Relaxed structures: Cu2HPS4

In Cu2HPS4, every S atom was replaced by O, Se or Te. Each began in the structure of Cu2HPS4, and the atoms and the lattice relaxed within its symmetry.

Cu2HPS4 (P1), relaxed in PBEsol (VASP):
8
Lattice="4.9712 0.1662 0.0395 -0.2454 5.0709 -0.0557 -2.3766 -2.5391 5.1352" pbc="T T T"
S 3.461 1.496 1.117
S 1.162 3.982 1.06
P 2.492 0.154 2.317
Cu -0.225 2.709 2.331
S 1.223 1.466 3.566
S -1.28 -0.98 3.657
H 0.464 0.433 4.1
Cu 2.57 -2.241 5.06

Cu2HPS4 (P1), relaxed in LDA (SIESTA):
8
Lattice="4.8789 0.1483 0.0271 -0.2569 5.0114 -0.0675 -2.3365 -2.5147 5.0686" pbc="T T T"
S 1.186 3.902 1.007
S 3.401 1.524 1.071
P 2.456 0.183 2.291
Cu -0.18 2.692 2.308
S 1.169 1.4 3.558
S -1.196 -0.955 3.65
H 0.232 0.324 3.903
Cu 2.542 -2.228 5.021

Cu2HPSe4 (P1), held on the lattice of Cu2HPS4, relaxed in PBEsol (VASP):
8
Lattice="4.9713 0.1665 0.0397 -0.2451 5.0711 -0.0556 -2.3766 -2.5392 5.1346" pbc="T T T"
Cu 0.025 0.135 0.057
Se 1.345 3.883 0.947
Se 3.459 1.704 0.979
P 2.51 0.282 2.338
Cu -0.107 2.736 2.323
Se 1.178 1.44 3.741
Se -1.153 -1.004 3.753
H 0.018 0.216 3.893
